Orthorhombic LaLuAl2O6 from first principles

This crystal was built from LaYAl2O6 (Imm2; itself made from LaAlO3 by substitution) by replacing Y by Lu.

Structure relaxed by PBE in the program Quantum ESPRESSO. Also run on that structure: rSCAN (VASP). Relaxed separately: the machine-learned potential MACE-MPA-0 and LDA (VASP).

Computing times, on virtual CPUs of a shared server
Method | k-points | One run
PBE (Quantum ESPRESSO) | 7×7×7 | 3.9 min on 8 CPUs
LDA (VASP) | 7×7×7 | not given
rSCAN (VASP) | 7×7×7 | not given
MACE-MPA-0 | n/a | under 1 s on 1 CPU
One run is the wall time to compute the 10-atom cell from scratch, at fixed geometry with those k-points, plus any analysis of its bands, orbitals and charges, which differs between methods.

PBE (Quantum ESPRESSO): With a pseudopotential that has Lu's f shell in the core, Lu's bonds to O and F come out up to 2% shorter than in all-electron runs with the same functional, and volumes up to 6% smaller. LDA (VASP): With the Lu_3 pseudopotential, Lu's bonds to O and F come out up to about 1% shorter than in all-electron runs with the same functional, and volumes up to 4% smaller.

data_LaLuAl2O6
_symmetry_space_group_name_H-M 'Imm2'
_symmetry_Int_Tables_number 44
_cell_length_a 5.332
_cell_length_b 7.513
_cell_length_c 5.31
_cell_angle_alpha 90
_cell_angle_beta 90
_cell_angle_gamma 90
loop_
_atom_site_label
_atom_site_fract_x
_atom_site_fract_y
_atom_site_fract_z
O1 0.2636 0.2031 0.2654
O2 0 0.5 0.3959
O3 0 0 0.5662
Al1 0 0.249 0.4995
Lu1 0.5 0 0.4749
La1 0 0 0.0026

La has 5 O at 2.32 to 2.50 Å; Lu has 5 O at 2.24 to 2.27 Å; Al has 6 O at 1.90 to 1.96 Å.

At 0 K, MACE-MPA-0 finds it unstable, with imaginary vibration at the zone centre (down to 53i cm⁻¹).

Property | Method and value
Band gap (eV) | PBE gives 4.56, rSCAN gives 5.07, LDA gives 4.40
Formation energy (eV/atom) | PBE gives −3.266, MACE-MPA-0 gives −3.449, LDA gives −3.772
Volume per atom (Å³) | PBE gives 10.63, MACE-MPA-0 gives 10.68, LDA gives 10.10
Harmonic-mean electron mass (m_e) | LDA gives 0.877
Harmonic-mean hole mass (m_e) | LDA gives 0.98

In PBE the gap is direct; the valence edge is mainly O p; the conduction edge is mainly Lu d and La d.